Monoclinic Ni6HfZr2Si6 from first principles

Ni6HfZr2Si6 was modelled from Co6HfZr2Si6 (C2/m; itself made from Co2ZrSi2 by substitution) by replacing Co by Ni.

VASP relaxed the cell in PBE, with PBE PAW potentials (Si, Ni, Zr_sv, Hf_pv), a 450 eV cutoff, Gaussian smearing of 0.1 eV. A copy was also relaxed with the machine-learned potential PET-OMat-S.

Computing times, on virtual CPUs of a shared server
Method | k-points | One run
PBE (VASP) | 9×9×3 | 3.4 min on 6 CPUs
PET-OMat-S | n/a | under 1 s on 1 CPU
One run is the wall time to compute the 15-atom cell from scratch, at fixed geometry with those k-points, plus any analysis of its bands, orbitals and charges, which differs between methods.

The density of states is a broadened average over interpolated bands, and can be 20% or more from the value at the Fermi level itself. The properties listed below are for a state with no moment on Ni.

The crystal is monoclinic (C2/m). Its primitive cell in POSCAR format:
Ni6HfZr2Si6
1.0
5.2065 -1.8832 -0.0017
5.2065 1.8832 -0.0017
-4.0831 0 10.5339
Si Ni Zr Hf
6 6 2 1
Direct
0.6188 0.6188 0.8733
0.3803 0.3803 0.794
0.62 0.62 0.5403
0.38 0.38 0.4597
0.6197 0.6197 0.206
0.3812 0.3812 0.1267
0.2502 0.2502 0.9174
0.7505 0.7505 0.7512
0.2502 0.2502 0.5837
0.7498 0.7498 0.4163
0.2495 0.2495 0.2488
0.7498 0.7498 0.0826
0.9999 0.9999 0.6669
0.0001 0.0001 0.3331
0 0 0

Method | Formation energy (eV/atom) | Volume per atom (Å³) | Bulk modulus (GPa) | Density of states within 0.4 eV of E_F (states/eV per atom)
PBE | −0.806 | 13.77 | n/a | 0.57
PET-OMat-S | −0.798 | 13.69 | 168 | n/a

It has no band gap in PBE, and the states at the Fermi level are mainly Ni d.

At 0 K, PET-OMat-S finds no imaginary vibration in a supercell of 60 atoms.